Computed properties of Ba3Sr2Ca (Pm)

Ba3Sr2Ca was derived from Ba5Ca (P-62m) by replacing 40% of the Ba by Sr in an ordered pattern.

We optimised the atoms and lattice with plane-wave PBEsol, keeping the symmetry. For comparison we relaxed it with the hybrid HSE06 and the machine-learned potential PET-OMAD-S.

Computing times, on virtual CPUs of a shared AMD EPYC server
Method | k-points | One run
PBEsol | 6×6×6 | 2.7 min on 1 CPU
r2SCAN | 6×6×6 | 1.8 min on 1 CPU
HSE06 | 6×6×6 | 90 s on 8 CPUs
PET-OMAD-S | n/a | under 1 s on 1 CPU
One run is the wall time to compute the 6-atom cell from scratch, at fixed geometry with those k-points, plus any analysis of its bands, orbitals and charges, which differs between methods.

HSE06 tends to make a metal's bands too wide and its moments too large, so a GGA is often nearer to measurement. The density of states is a broadened average over interpolated bands, and can be 20% or more from the value at the Fermi level itself.

Formation energy (eV/atom): PBEsol gives 0.017, HSE06 gives 0.021, PET-OMAD-S gives 0.017
Volume per atom (Å³): PBEsol gives 52.85, HSE06 gives 60.06, PET-OMAD-S gives 53.15
Bulk modulus (GPa): PBEsol gives 11, HSE06 gives 10, PET-OMAD-S gives 10
Density of states within 0.4 eV of E_F (states/eV per atom): PBEsol gives 1.57, HSE06 gives 1.34
Shear modulus (GPa): PBEsol gives 6, HSE06 gives 6, PET-OMAD-S gives 5
Debye temperature from elasticity (K): PBEsol gives 117, HSE06 gives 117, PET-OMAD-S gives 109

It has no band gap in PBEsol. It has none in HSE06 either.

At 0 K, PBEsol finds no imaginary vibration at the zone centre, though r2SCAN in a DFT program finds almost no stiffness against one strain.

{"space_group": "Pm (No. 6)", "abc_angstrom": [7.263, 6.894, 7.295], "angles": [90, 119.76, 90], "sites": [["Ca", "1a", 0.9988, 0, 0.0019], ["Ba", "1a", 0.6657, 0, 0.3325], ["Sr", "1a", 0.3299, 0, 0.6642], ["Ba", "1b", 0.6718, 0.5, 0.6711], ["Ba", "1b", 0.3302, 0.5, 0.001], ["Sr", "1b", 0.0035, 0.5, 0.3293]]}